Relaxed structures: SrTiO3

The amount of F in SrTiO3 was varied, by putting it in place of one O atom (6-fold site) in cells of 40 and 10 atoms. In each cell the atoms and the lattice relaxed.

SrTiO3 (I4/mcm), relaxed in WC (ABINIT):
{"group": "I4/mcm", "cell": {"a": 5.488, "c": 7.819}, "sites": [["O", "4a", 0, 0, 0.25], ["O", "8h", 0.2228, 0.2772, 0.5], ["Sr", "4b", 0, 0.5, 0.25], ["Ti", "4c", 0, 0, 0]]}

F substituting for O (6-fold site) in SrTiO3 (I4/mcm), 4.17% F, spin-polarized, relaxed in r2SCAN (VASP):
{"group": "I422", "cell": {"a": 7.82, "c": 15.773}, "sites": [["F", "2a", 0, 0, 0], ["O", "2b", 0, 0, 0.5], ["O", "4c", 0, 0.5, 0], ["O", "4d", 0, 0.5, 0.25], ["O", "4e", 0, 0, 0.2503], ["O", "16k", 0.0122, 0.2497, 0.3748], ["O", "16k", 0.0123, 0.2476, 0.8769], ["Sr", "8g", 0.2483, 0.2483, 0.5], ["Sr", "8j", 0.2498, 0.2502, 0.75], ["Ti", "4e", 0, 0, 0.134], ["Ti", "4e", 0, 0, 0.3775], ["Ti", "8f", 0, 0.5, 0.1246]]}

F substituting for O (6-fold site) in SrTiO3 (I4/mcm), 4.17% F, spin-polarized, relaxed in PBEsol (Quantum ESPRESSO):
{"group": "I422", "cell": {"a": 7.766, "c": 15.709}, "sites": [["F", "2a", 0, 0, 0], ["O", "2b", 0, 0, 0.5], ["O", "4c", 0, 0.5, 0], ["O", "4d", 0, 0.5, 0.25], ["O", "4e", 0, 0, 0.2504], ["O", "16k", 0.0223, 0.2497, 0.3748], ["O", "16k", 0.0224, 0.2477, 0.8768], ["Sr", "8g", 0.248, 0.248, 0.5], ["Sr", "8j", 0.2496, 0.2504, 0.75], ["Ti", "4e", 0, 0, 0.134], ["Ti", "4e", 0, 0, 0.3774], ["Ti", "8f", 0, 0.5, 0.1246]]}

F substituting for O (6-fold site) in SrTiO3 (I4/mcm), 16.7% F, relaxed in r2SCAN (VASP):
{"group": "I422", "cell": {"a": 5.545, "c": 8.009}, "sites": [["F", "2a", 0, 0, 0], ["O", "2b", 0, 0, 0.5], ["O", "8j", 0.2356, 0.2644, 0.25], ["Sr", "4c", 0, 0.5, 0], ["Ti", "4e", 0, 0, 0.2653]]}

F substituting for O (6-fold site) in SrTiO3 (I4/mcm), 16.7% F, relaxed in PBEsol (Quantum ESPRESSO):
{"group": "I422", "cell": {"a": 5.511, "c": 7.96}, "sites": [["F", "2a", 0, 0, 0], ["O", "2b", 0, 0, 0.5], ["O", "8j", 0.2298, 0.2702, 0.25], ["Sr", "4c", 0, 0.5, 0], ["Ti", "4e", 0, 0, 0.2651]]}

F substituting for O (6-fold site) in SrTiO3 (I4/mcm), 16.7% F, relaxed in WC (ABINIT):
{"group": "I422", "cell": {"a": 5.512, "c": 7.963}, "sites": [["F", "2a", 0, 0, 0], ["O", "2b", 0, 0, 0.5], ["O", "8j", 0.2291, 0.2709, 0.25], ["Sr", "4c", 0, 0.5, 0], ["Ti", "4e", 0, 0, 0.2651]]}
